Relaxed structures: ZrTiNi2Ge4

In ZrTiNi2Ge4, one Ge atom in 16 (site 1 of 3) was replaced by As or Bi. All runs used one cell of 32 atoms, in which the atoms and the lattice relaxed.

ZrTiNi2Ge4 (P4mm), relaxed in r2SCAN+rVV10:
{"group": "P4mm", "cell": {"a": 3.737, "c": 8.69}, "sites": [["Ge", "1a", 0, 0, 0.4344], ["Ge", "1b", 0.5, 0.5, 0.1028], ["Ge", "2c", 0, 0.5, 0.7473], ["Ni", "2c", 0, 0.5, 0.2687], ["Ti", "1b", 0.5, 0.5, 0.5133], ["Zr", "1a", 0, 0, 0.9998]]}

ZrTiNi2Ge4 (P4mm), relaxed in HSE06:
{"group": "P4mm", "cell": {"a": 3.78, "c": 8.521}, "sites": [["Ge", "1a", 0, 0, 0.1029], ["Ge", "1b", 0.5, 0.5, 0.4337], ["Ge", "2c", 0, 0.5, 0.7463], ["Ni", "2c", 0, 0.5, 0.2701], ["Ti", "1a", 0, 0, 0.5083], ["Zr", "1b", 0.5, 0.5, 0.0045]]}

As substituting for Ge (site 1 of 3) in ZrTiNi2Ge4 (P4mm), 1 in 16, relaxed in r2SCAN:
{"group": "I4mm", "cell": {"a": 7.471, "c": 17.592}, "sites": [["As", "2a", 0, 0, 0.2862], ["Ge", "2a", 0, 0, 0.7829], ["Ge", "4b", 0, 0.5, 0.2833], ["Ge", "8c", 0.2494, 0.2494, 0.9483], ["Ge", "8d", 0, 0.2499, 0.6265], ["Ge", "8d", 0, 0.2503, 0.1254], ["Ni", "8d", 0, 0.2491, 0.8652], ["Ni", "8d", 0, 0.2515, 0.3666], ["Ti", "8c", 0.2463, 0.2463, 0.242], ["Zr", "2a", 0, 0, 0.0002], ["Zr", "2a", 0, 0, 0.5013], ["Zr", "4b", 0, 0.5, 0.0013]]}

As substituting for Ge (site 1 of 3) in ZrTiNi2Ge4 (P4mm), 1 in 16, relaxed in PBEsol:
{"group": "I4mm", "cell": {"a": 7.441, "c": 17.331}, "sites": [["As", "2a", 0, 0, 0.2843], ["Ge", "2a", 0, 0, 0.7809], ["Ge", "4b", 0, 0.5, 0.2812], ["Ge", "8c", 0.2495, 0.2495, 0.9507], ["Ge", "8d", 0, 0.2499, 0.6262], ["Ge", "8d", 0, 0.2502, 0.1251], ["Ni", "8d", 0, 0.2494, 0.8655], ["Ni", "8d", 0, 0.2513, 0.3667], ["Ti", "8c", 0.2462, 0.2462, 0.243], ["Zr", "2a", 0, 0, 0.5001], ["Zr", "2a", 0, 0, 0.9991], ["Zr", "4b", 0, 0.5, 0.0002]]}

As substituting for Ge (site 1 of 3) in ZrTiNi2Ge4 (P4mm), 1 in 16, relaxed in r2SCAN+rVV10:
{"group": "I4mm", "cell": {"a": 7.449, "c": 17.514}, "sites": [["As", "2a", 0, 0, 0.2859], ["Ge", "2a", 0, 0, 0.7824], ["Ge", "4b", 0, 0.5, 0.2828], ["Ge", "8c", 0.2495, 0.2495, 0.9486], ["Ge", "8d", 0, 0.2499, 0.6265], ["Ge", "8d", 0, 0.2502, 0.1254], ["Ni", "8d", 0, 0.2491, 0.8652], ["Ni", "8d", 0, 0.2517, 0.3666], ["Ti", "8c", 0.2463, 0.2463, 0.2423], ["Zr", "2a", 0, 0, 0.5011], ["Zr", "2a", 0, 0, 0.9999], ["Zr", "4b", 0, 0.5, 0.0011]]}

As substituting for Ge (site 1 of 3) in ZrTiNi2Ge4 (P4mm), 1 in 16, relaxed in HSE06:
{"group": "I4mm", "cell": {"a": 7.505, "c": 17.285}, "sites": [["As", "2a", 0, 0, 0.2865], ["Ge", "2a", 0, 0, 0.7826], ["Ge", "4b", 0, 0.5, 0.283], ["Ge", "8c", 0.2494, 0.2494, 0.9487], ["Ge", "8d", 0, 0.2499, 0.6268], ["Ge", "8d", 0, 0.2503, 0.1256], ["Ni", "8d", 0, 0.2488, 0.8647], ["Ni", "8d", 0, 0.2519, 0.3662], ["Ti", "8c", 0.2455, 0.2455, 0.2437], ["Zr", "2a", 0, 0, 0.4996], ["Zr", "2a", 0, 0, 0.9985], ["Zr", "4b", 0, 0.5, 0.4998]]}

Bi substituting for Ge (site 1 of 3) in ZrTiNi2Ge4 (P4mm), 1 in 16, relaxed in r2SCAN:
{"group": "I4mm", "cell": {"a": 7.547, "c": 17.639}, "sites": [["Bi", "2a", 0, 0, 0.2794], ["Ge", "2a", 0, 0, 0.7842], ["Ge", "4b", 0, 0.5, 0.2837], ["Ge", "8c", 0.2486, 0.2486, 0.9487], ["Ge", "8d", 0, 0.2485, 0.6243], ["Ge", "8d", 0, 0.2529, 0.125], ["Ni", "8d", 0, 0.2474, 0.866], ["Ni", "8d", 0, 0.2645, 0.371], ["Ti", "8c", 0.2401, 0.2401, 0.7404], ["Zr", "2a", 0, 0, 0.0011], ["Zr", "2a", 0, 0, 0.4998], ["Zr", "4b", 0, 0.5, 0.0009]]}

Bi substituting for Ge (site 1 of 3) in ZrTiNi2Ge4 (P4mm), 1 in 16, relaxed in PBEsol:
{"group": "I4mm", "cell": {"a": 7.519, "c": 17.364}, "sites": [["Bi", "2a", 0, 0, 0.2773], ["Ge", "2a", 0, 0, 0.7829], ["Ge", "4b", 0, 0.5, 0.2815], ["Ge", "8c", 0.2489, 0.2489, 0.9513], ["Ge", "8d", 0, 0.2483, 0.6241], ["Ge", "8d", 0, 0.2532, 0.1245], ["Ni", "8d", 0, 0.2484, 0.8665], ["Ni", "8d", 0, 0.2634, 0.3706], ["Ti", "8c", 0.2399, 0.2399, 0.7417], ["Zr", "2a", 0, 0, 0.4983], ["Zr", "2a", 0, 0, 0.9999], ["Zr", "4b", 0, 0.5, 0.4997]]}

Bi substituting for Ge (site 1 of 3) in ZrTiNi2Ge4 (P4mm), 1 in 16, relaxed in r2SCAN+rVV10:
{"group": "I4mm", "cell": {"a": 7.524, "c": 17.558}, "sites": [["Bi", "2a", 0, 0, 0.2792], ["Ge", "2a", 0, 0, 0.7839], ["Ge", "4b", 0, 0.5, 0.2832], ["Ge", "8c", 0.2487, 0.2487, 0.9491], ["Ge", "8d", 0, 0.2485, 0.6243], ["Ge", "8d", 0, 0.2528, 0.125], ["Ni", "8d", 0, 0.2475, 0.866], ["Ni", "8d", 0, 0.2645, 0.3708], ["Ti", "8c", 0.2404, 0.2404, 0.7407], ["Zr", "2a", 0, 0, 0.0008], ["Zr", "2a", 0, 0, 0.4996], ["Zr", "4b", 0, 0.5, 0.0007]]}

Bi substituting for Ge (site 1 of 3) in ZrTiNi2Ge4 (P4mm), 1 in 16, relaxed in HSE06:
{"group": "I4mm", "cell": {"a": 7.574, "c": 17.358}, "sites": [["Bi", "2a", 0, 0, 0.2807], ["Ge", "2a", 0, 0, 0.7832], ["Ge", "4b", 0, 0.5, 0.283], ["Ge", "8c", 0.249, 0.249, 0.9491], ["Ge", "8d", 0, 0.2485, 0.6247], ["Ge", "8d", 0, 0.2528, 0.1252], ["Ni", "8d", 0, 0.2466, 0.8654], ["Ni", "8d", 0, 0.2661, 0.3705], ["Ti", "8c", 0.2414, 0.2414, 0.7422], ["Zr", "2a", 0, 0, 0.4987], ["Zr", "2a", 0, 0, 0.9992], ["Zr", "4b", 0, 0.5, 0.4996]]}
